CrNbSe4 (Cmmm)

CrNbSe4 was modelled from CrNbO4 (Cmmm; itself made from VO2 by substitution) by replacing O by Se.

The geometry is from PBEsol (VASP, 520 eV cutoff) under symmetry constraints. Single-point runs followed with r2SCAN (VASP).

Computing times, on virtual CPUs of a shared server
Method | k-points | One run
PBEsol (VASP) | 7×7×11 | 5.6 min on 2 CPUs
r2SCAN (VASP) | 7×7×11 | 11 min on 6 CPUs
One run is the wall time to compute the 6-atom cell from scratch, at fixed geometry with those k-points, plus any analysis of its bands, orbitals and charges, which differs between methods.

A machine-learned potential finds that this structure, once disturbed, distorts and gains at least 46 meV per atom. The density of states is a broadened average over interpolated bands, and can be 20% or more from the value at the Fermi level itself. Bulk CrNbSe4 was computed with parallel spins. At its relaxed geometry under PBEsol, one antiparallel start ends within 15 meV per magnetic atom, so the true order is left open.

Formation energy (eV/atom): PBEsol gives −0.494
Spin moment per atom (μB): PBEsol gives 0.44, r2SCAN gives 0.48
Volume per atom (Å³): PBEsol gives 21.37
Density of states at E_F (states/eV per atom): PBEsol gives 0.53, r2SCAN gives 0.36

It has no band gap in PBEsol, and the states at the Fermi level are mainly Cr d, Se p and Nb d.

The crystal is orthorhombic (Cmmm). Its primitive cell in POSCAR format:
CrNbSe4
1.0
4.3049 -4.2327 0
4.3049 4.2327 0
0 0 3.5192
Se Cr Nb
4 1 1
Direct
0.6957 0.3043 0
0.3043 0.6957 0
0.7882 0.7882 0.5
0.2118 0.2118 0.5
0.5 0.5 0.5
0 0 0